Crystal record: Dy3Ni6Al2 (Im-3m)

The starting structure is Materials Project mp-16807.

Method
VASP relaxed the atoms and the lattice in PBE, with PBE PAW potentials (Al, Ni_pv, Dy_3), a 520 eV cutoff, Gaussian smearing of 0.1 eV and 4×4×4 k-points along the computed cell's own vectors. The spins are collinear and spin–orbit coupling is left out, so no moment has an orbital part. An atom's moment is the part within a sphere round it, so the atoms' moments needn't add up to the cell's.

Computing times, on virtual CPUs of a shared Intel Xeon server
Method | k-points | Work | Runs | Total CPU time
PBE (VASP) | 4×4×4 | 1 cell of 22 atoms, relaxed | 4 | 3.3 h
A total includes any relaxation, mostly from another method's geometry, and further runs for band edges, spin states, other properties or references, whose cells and meshes can differ.

The 4f electrons of Dy are frozen in the core, as in Dy³⁺, so no computed moment includes theirs. By Hund's rules the free ion has 10 μB, from spin and orbit together, and a crystal's field can lower that. The PBE formation energy is against the pure elements, each relaxed by the same method, and has no fitted corrections. In a test on known compounds, such values lay typically 0.05 eV per atom from measured enthalpies, and over 0.18 in one case of ten. It doesn't show whether the crystal is stable against other compounds.

Structure
The crystal is cubic, Im-3m (No. 229), with a = 8.894 Å. These and the sites are of the conventional cell, and the computed one has 22 atoms.

Element | Site | Position | Spin moment in PBE, without the 4f electrons of Dy (μB)
Al | 8c | 1/4, 1/4, 1/4 | 0.00
Ni | 24h | 0, 0.3346, 0.3346 | 0.00
Dy | 12e | 0, 0, 0.2922 | 0.00

Results
Property | Method and value
Net spin moment of the 22-atom cell, without the 4f electrons of Dy | PBE gives 0.00 μB
Formation energy | PBE gives −0.568 eV/atom
Volume | PBE gives 15.99 Å³ per atom

In PBE the state given has no atom with a moment of 0.1 μB or more, and no gap or one of under 0.1 eV. Its spins started with sizes of 1.5 μB on Ni. The crystal was first relaxed from a start with parallel spins, and two other patterns of signs were then tried at that geometry. Both ended with much the same moments as the first. An order that wasn't tried may lie lower. The relaxation kept the symmetry of the atoms and their starting spins. Any distortions of under 0.02 Å were then averaged out.

Experiment
The measured lattice constant a is 8.918 Å (Crystallography Open Database entry 1523103, 1992), while PBE gives 8.894 Å.